Relaxed structures: Mg3Cd

Films of Mg3Cd with (111) faces were cut to different thicknesses. Each has the bulk's composition, and bare surfaces. The in-plane lattice was held at the bulk's, and all atoms relaxed.

Mg3Cd (Pm-3m), relaxed in LDA (VASP):
{"group": "Pm-3m", "cell": {"a": 4.338}, "sites": [["Cd", "1a", 0, 0, 0], ["Mg", "3c", 0, 0.5, 0.5]]}

Mg3Cd (Pm-3m), relaxed in PBE (SIESTA):
{"group": "Pm-3m", "cell": {"a": 4.441}, "sites": [["Cd", "1a", 0, 0, 0], ["Mg", "3c", 0, 0.5, 0.5]]}

The (111) surface of Mg3Cd (Pm-3m), 5.0 Å film, relaxed in LDA (VASP):
8
Lattice="6.1347 0 0 -3.0673 5.3128 0 0 0 15.5045" pbc="T T F"
Mg 0 1.778 6.424
Mg -1.528 4.424 6.424
Mg 1.528 4.424 6.424
Cd 3.067 1.771 6.538
Cd 0 3.542 8.967
Mg 1.54 0.889 9.08
Mg 4.595 0.889 9.08
Mg 3.067 3.535 9.08

The (111) surface of Mg3Cd (Pm-3m), 5.0 Å film, relaxed in PBE (SIESTA):
8
Lattice="6.2806 0 0 -3.1403 5.4391 0 0 0 15.5045" pbc="T T F"
Mg 0 1.82 6.396
Cd 3.14 1.813 6.443
Mg -1.564 4.529 6.396
Mg 1.564 4.529 6.396
Mg 1.576 0.91 9.109
Mg 4.704 0.91 9.109
Cd 0 3.626 9.062
Mg 3.14 3.619 9.109

The (111) surface of Mg3Cd (Pm-3m), 7.5 Å film, relaxed in LDA (VASP):
12
Lattice="6.1347 0 0 -3.0673 5.3128 0 0 0 18.009" pbc="T T F"
Mg 0 1.784 6.388
Mg -1.522 4.421 6.388
Mg 1.522 4.421 6.388
Cd 3.067 1.771 6.497
Mg 1.534 0.885 9.004
Mg 4.601 0.885 9.004
Cd 0 3.542 9.004
Mg 3.067 3.542 9.004
Cd 0 0 11.512
Mg -1.522 2.663 11.621
Mg 1.522 2.663 11.621
Mg 0 5.299 11.621

The (111) surface of Mg3Cd (Pm-3m), 7.5 Å film, relaxed in PBE (SIESTA):
12
Lattice="6.2806 0 0 -3.1403 5.4391 0 0 0 18.009" pbc="T T F"
Mg 0 1.824 6.362
Cd 3.14 1.813 6.403
Mg -1.56 4.527 6.362
Mg 1.56 4.527 6.362
Mg 1.57 0.907 9.004
Mg 4.71 0.907 9.004
Cd 0 3.626 9.004
Mg 3.14 3.626 9.004
Cd 0 0 11.606
Mg -1.56 2.725 11.647
Mg 1.56 2.725 11.647
Mg 0 5.428 11.647

The (111) surface of Mg3Cd (Pm-3m), 10.0 Å film, relaxed in LDA (VASP):
16
Lattice="6.1347 0 0 -3.0673 5.3128 0 0 0 20.5135" pbc="T T F"
Mg 0 1.78 6.364
Mg -1.526 4.423 6.364
Mg 1.526 4.423 6.364
Cd 3.067 1.771 6.491
Mg 1.53 0.884 8.97
Mg 4.604 0.884 8.97
Cd 0 3.542 8.959
Mg 3.067 3.546 8.97
Mg -1.53 2.658 11.543
Mg 1.53 2.658 11.543
Mg 0 5.309 11.543
Cd 0 0 11.555
Cd 3.067 1.771 14.023
Mg 0 1.762 14.15
Mg -1.541 4.432 14.15
Mg 1.541 4.432 14.15

The (111) surface of Mg3Cd (Pm-3m), 10.0 Å film, relaxed in PBE (SIESTA):
16
Lattice="6.2806 0 0 -3.1403 5.4391 0 0 0 20.5135" pbc="T T F"
Mg 0 1.819 6.275
Mg -1.565 4.53 6.275
Mg 1.565 4.53 6.275
Cd 3.14 1.813 6.353
Mg 1.569 0.906 8.942
Mg 4.712 0.906 8.942
Cd 0 3.626 8.927
Mg 3.14 3.628 8.942
Cd 0 0 11.587
Mg -1.569 2.72 11.572
Mg 1.569 2.72 11.572
Mg 0 5.438 11.572
Mg 0 1.807 14.239
Cd 3.14 1.813 14.161
Mg -1.575 4.536 14.239
Mg 1.575 4.536 14.239

The (111) surface of Mg3Cd (Pm-3m), 12.5 Å film, relaxed in LDA (VASP):
20
Lattice="6.1347 0 0 -3.0673 5.3128 0 0 0 23.018" pbc="T T F"
Mg 0 1.787 6.406
Mg -1.52 4.419 6.406
Mg 1.52 4.419 6.406
Cd 3.067 1.771 6.504
Mg 1.529 0.883 8.993
Mg 4.606 0.883 8.993
Cd 0 3.542 8.997
Mg 3.067 3.548 8.993
Cd 0 0 11.509
Mg 3.067 0 11.509
Mg -1.534 2.656 11.509
Mg 1.534 2.656 11.509
Mg 0 1.765 14.025
Cd 3.067 1.771 14.021
Mg -1.539 4.43 14.025
Mg 1.539 4.43 14.025
Cd 0 3.542 16.514
Mg 1.548 0.894 16.612
Mg 4.587 0.894 16.612
Mg 3.067 3.526 16.612

The (111) surface of Mg3Cd (Pm-3m), 12.5 Å film, relaxed in PBE (SIESTA):
20
Lattice="6.2806 0 0 -3.1403 5.4391 0 0 0 23.018" pbc="T T F"
Mg 0 1.826 6.291
Cd 3.14 1.813 6.332
Mg -1.559 4.526 6.291
Mg 1.559 4.526 6.291
Mg 1.568 0.905 8.933
Mg 4.713 0.905 8.933
Cd 0 3.626 8.932
Mg 3.14 3.629 8.933
Cd 0 0 11.509
Mg 3.14 0 11.509
Mg -1.57 2.72 11.509
Mg 1.57 2.72 11.509
Mg 0 1.81 14.085
Cd 3.14 1.813 14.086
Mg -1.573 4.534 14.085
Mg 1.573 4.534 14.085
Mg 1.581 0.913 16.727
Mg 4.699 0.913 16.727
Cd 0 3.626 16.686
Mg 3.14 3.613 16.727
